Relaxed structures: CaAgGe2

Films of CaAgGe2 with (010) faces were cut to different thicknesses. Each has the bulk's composition, and bare surfaces. Indices refer to the conventional cell of the ordered crystal (P21/m). The in-plane lattice was held at the bulk's, and all atoms relaxed.

CaAgGe2 (P21/m), relaxed in PBEsol (our DFT code):
{"group": "P2_1/m", "cell": {"a": 4.347, "b": 4.233, "c": 9.221, "beta": 102.73}, "sites": [["Ag", "2e", 0.2419, 0.25, 0.4993], ["Ca", "2e", 0.1283, 0.75, 0.2163], ["Ge", "2e", 0.3362, 0.75, 0.6676], ["Ge", "2e", 0.362, 0.75, 0.9363]]}

CaAgGe2 (P21/m), relaxed in LDA (CP2K):
{"group": "P2_1/m", "cell": {"a": 4.317, "b": 4.196, "c": 9.092, "beta": 102.82}, "sites": [["Ag", "2e", 0.2413, 0.25, 0.4993], ["Ca", "2e", 0.1285, 0.75, 0.2171], ["Ge", "2e", 0.3375, 0.75, 0.6681], ["Ge", "2e", 0.3618, 0.75, 0.9362]]}

The (010) surface of CaAgGe2 (P21/m), 4.2 Å film, relaxed in r2SCAN (our DFT code):
8
Lattice="9.2945 -0.0111 0 -0.9631 4.3023 0 0 0 15.1181" pbc="T T F"
Ge -0.045 2.252 6.379
Ge 2.304 2.837 6.543
Ca 6.694 3.905 6.62
Ag 4.139 1.002 6.747
Ag 4.192 3.289 8.372
Ca 1.638 0.387 8.498
Ge 6.028 1.454 8.575
Ge 8.376 2.039 8.739

The (010) surface of CaAgGe2 (P21/m), 4.2 Å film, relaxed in PBEsol (our DFT code):
8
Lattice="9.2212 -0.0082 0 -0.9543 4.2408 0 0 0 15.1181" pbc="T T F"
Ge 2.429 2.837 6.278
Ge 0.035 2.249 6.424
Ag 4.198 1.013 6.713
Ca 6.597 3.836 6.753
Ca 1.67 0.396 8.365
Ag 4.069 3.22 8.405
Ge 8.232 1.983 8.695
Ge 5.837 1.396 8.84

The (010) surface of CaAgGe2 (P21/m), 4.2 Å film, relaxed in LDA (CP2K):
8
Lattice="9.0913 -0.0224 0 -0.9474 4.2121 0 0 0 15.1181" pbc="T T F"
Ge -0.07 2.198 6.388
Ge 2.263 2.778 6.508
Ca 6.505 3.804 6.613
Ag 4.057 0.98 6.753
Ag 4.086 3.21 8.365
Ca 1.639 0.386 8.505
Ge 5.881 1.411 8.611
Ge 8.214 1.992 8.731

The (010) surface of CaAgGe2 (P21/m), 6.4 Å film, relaxed in r2SCAN (our DFT code):
12
Lattice="9.2945 -0.0111 0 -0.9631 4.3023 0 0 0 17.2362" pbc="T T F"
Ge 0.031 2.296 6.364
Ge 2.38 2.874 6.525
Ag 4.184 1.028 6.715
Ca 6.705 3.942 6.711
Ca 1.682 0.432 8.618
Ge 5.97 1.478 8.618
Ge 8.383 2.082 8.618
Ag 3.978 3.261 8.618
Ag 4.184 1.028 10.521
Ca 6.705 3.942 10.525
Ge 2.38 2.874 10.711
Ge 0.031 2.296 10.872

The (010) surface of CaAgGe2 (P21/m), 6.4 Å film, relaxed in PBEsol (our DFT code):
12
Lattice="9.2212 -0.0082 0 -0.9543 4.2408 0 0 0 17.2362" pbc="T T F"
Ge 0.021 2.264 6.351
Ge 2.379 2.841 6.514
Ag 4.17 1.023 6.712
Ca 6.627 3.878 6.719
Ca 1.684 0.43 8.618
Ge 5.907 1.45 8.618
Ge 8.33 2.053 8.618
Ag 3.94 3.213 8.618
Ag 4.17 1.023 10.524
Ca 6.627 3.878 10.518
Ge 2.379 2.841 10.722
Ge 0.021 2.264 10.885

The (010) surface of CaAgGe2 (P21/m), 6.4 Å film, relaxed in LDA (CP2K):
12
Lattice="9.0913 -0.0224 0 -0.9474 4.2121 0 0 0 17.2362" pbc="T T F"
Ge 0.016 2.249 6.379
Ge 2.345 2.818 6.516
Ag 4.118 1.01 6.72
Ca 6.51 3.837 6.706
Ca 1.675 0.428 8.618
Ge 5.825 1.429 8.618
Ge 8.212 2.026 8.618
Ag 3.873 3.182 8.618
Ag 4.118 1.01 10.517
Ca 6.51 3.837 10.53
Ge 2.345 2.818 10.72
Ge 0.016 2.249 10.857

The (010) surface of CaAgGe2 (P21/m), 8.5 Å film, relaxed in r2SCAN (our DFT code):
16
Lattice="9.2945 -0.0111 0 -0.9631 4.3023 0 0 0 19.3542" pbc="T T F"
Ge 0.028 2.26 6.347
Ge 2.391 2.868 6.319
Ag 4.199 1.02 6.61
Ca 6.633 3.893 6.685
Ag 3.898 3.228 8.54
Ca 1.786 0.428 8.566
Ge 5.893 1.434 8.611
Ge 8.289 2.028 8.583
Ge 2.438 2.857 10.743
Ag 4.433 1.063 10.814
Ge 0.043 2.263 10.772
Ca 6.545 3.863 10.788
Ca 1.698 0.398 12.669
Ag 4.133 3.271 12.744
Ge 5.94 1.423 13.036
Ge 8.303 2.031 13.008

The (010) surface of CaAgGe2 (P21/m), 8.5 Å film, relaxed in PBEsol (our DFT code):
16
Lattice="9.2212 -0.0082 0 -0.9543 4.2408 0 0 0 19.3542" pbc="T T F"
Ge 0.019 2.226 6.336
Ge 2.402 2.836 6.33
Ag 4.194 1.016 6.618
Ca 6.532 3.822 6.686
Ca 1.779 0.426 8.577
Ge 5.83 1.408 8.623
Ge 8.23 1.997 8.577
Ag 3.864 3.18 8.553
Ge 2.437 2.825 10.731
Ag 4.403 1.052 10.801
Ge 0.037 2.235 10.777
Ca 6.488 3.807 10.777
Ca 1.735 0.41 12.668
Ag 4.072 3.216 12.736
Ge 5.865 1.396 13.025
Ge 8.248 2.007 13.019

The (010) surface of CaAgGe2 (P21/m), 8.5 Å film, relaxed in LDA (CP2K):
16
Lattice="9.0913 -0.0224 0 -0.9474 4.2121 0 0 0 19.3542" pbc="T T F"
Ge 0.014 2.213 6.372
Ge 2.367 2.813 6.353
Ag 4.139 1.003 6.647
Ca 6.421 3.782 6.689
Ca 1.765 0.423 8.589
Ge 5.752 1.39 8.634
Ge 8.116 1.972 8.589
Ag 3.808 3.152 8.564
Ge 2.392 2.8 10.72
Ag 4.336 1.038 10.791
Ge 0.028 2.218 10.766
Ca 6.379 3.767 10.765
Ca 1.723 0.407 12.665
Ag 4.005 3.186 12.707
Ge 5.777 1.377 13.001
Ge 8.129 1.976 12.982
